Relaxed structures: MnCuGa

Biaxial strain was applied to MnCuGa in the (11-20) plane. Positive strain is tensile. The atoms and the rest of the lattice relaxed, so that the only stress is the imposed one.

MnCuGa (P63/mmc), spin-polarized, relaxed in HSE06:
{"group": "P6_3/mmc", "cell": {"a": 4.235, "c": 5.651}, "sites": [["Cu", "2c", "1/3", "2/3", 0.25], ["Ga", "2d", "1/3", "2/3", 0.75], ["Mn", "2a", 0, 0, 0]]}

MnCuGa (P63/mmc), +0.8% biaxial strain in the (11-20) plane, spin-polarized, relaxed in r2SCAN:
{"group": "Cmcm", "cell": {"a": 4.143, "b": 7.266, "c": 5.471}, "sites": [["Cu", "4c", 0, 0.3343, 0.25], ["Ga", "4c", 0, 0.3335, 0.75], ["Mn", "4a", 0, 0, 0]]}

MnCuGa (P63/mmc), +0.8% biaxial strain in the (11-20) plane, spin-polarized, relaxed in PBEsol:
{"group": "Cmcm", "cell": {"a": 4.065, "b": 7.134, "c": 5.293}, "sites": [["Cu", "4c", 0, 0.334, 0.25], ["Ga", "4c", 0, 0.3339, 0.75], ["Mn", "4a", 0, 0, 0]]}

MnCuGa (P63/mmc), +1.6% biaxial strain in the (11-20) plane, spin-polarized, relaxed in r2SCAN:
{"group": "Cmcm", "cell": {"a": 4.123, "b": 7.323, "c": 5.515}, "sites": [["Cu", "4c", 0, 0.3353, 0.25], ["Ga", "4c", 0, 0.3336, 0.75], ["Mn", "4a", 0, 0, 0]]}

MnCuGa (P63/mmc), +1.6% biaxial strain in the (11-20) plane, spin-polarized, relaxed in PBEsol:
{"group": "Cmcm", "cell": {"a": 4.045, "b": 7.19, "c": 5.335}, "sites": [["Cu", "4c", 0, 0.3348, 0.25], ["Ga", "4c", 0, 0.3346, 0.75], ["Mn", "4a", 0, 0, 0]]}

MnCuGa (P63/mmc), +2.4% biaxial strain in the (11-20) plane, spin-polarized, relaxed in r2SCAN:
{"group": "Cmcm", "cell": {"a": 4.102, "b": 7.381, "c": 5.558}, "sites": [["Cu", "4c", 0, 0.3366, 0.25], ["Ga", "4c", 0, 0.3337, 0.75], ["Mn", "4a", 0, 0, 0]]}

MnCuGa (P63/mmc), +2.4% biaxial strain in the (11-20) plane, spin-polarized, relaxed in PBEsol:
{"group": "Cmcm", "cell": {"a": 4.024, "b": 7.247, "c": 5.377}, "sites": [["Cu", "4c", 0, 0.3356, 0.25], ["Ga", "4c", 0, 0.3352, 0.75], ["Mn", "4a", 0, 0, 0]]}

MnCuGa (P63/mmc), +2.4% biaxial strain in the (11-20) plane, spin-polarized, relaxed in HSE06:
{"group": "Cmcm", "cell": {"a": 4.183, "b": 7.511, "c": 5.788}, "sites": [["Cu", "4c", 0, 0.3376, 0.25], ["Ga", "4c", 0, 0.3323, 0.75], ["Mn", "4a", 0, 0, 0]]}

MnCuGa (P63/mmc), +2.4% biaxial strain in the (11-20) plane, other dimensions held, spin-polarized, relaxed in r2SCAN:
{"group": "Cmcm", "cell": {"a": 4.162, "b": 7.381, "c": 5.558}, "sites": [["Cu", "4c", 0, 0.3354, 0.25], ["Ga", "4c", 0, 0.3335, 0.75], ["Mn", "4a", 0, 0, 0]]}

MnCuGa (P63/mmc), +2.4% biaxial strain in the (11-20) plane, other dimensions held, spin-polarized, relaxed in PBEsol:
{"group": "Cmcm", "cell": {"a": 4.086, "b": 7.247, "c": 5.377}, "sites": [["Cu", "4c", 0, 0.3347, 0.25], ["Ga", "4c", 0, 0.3344, 0.75], ["Mn", "4a", 0, 0, 0]]}
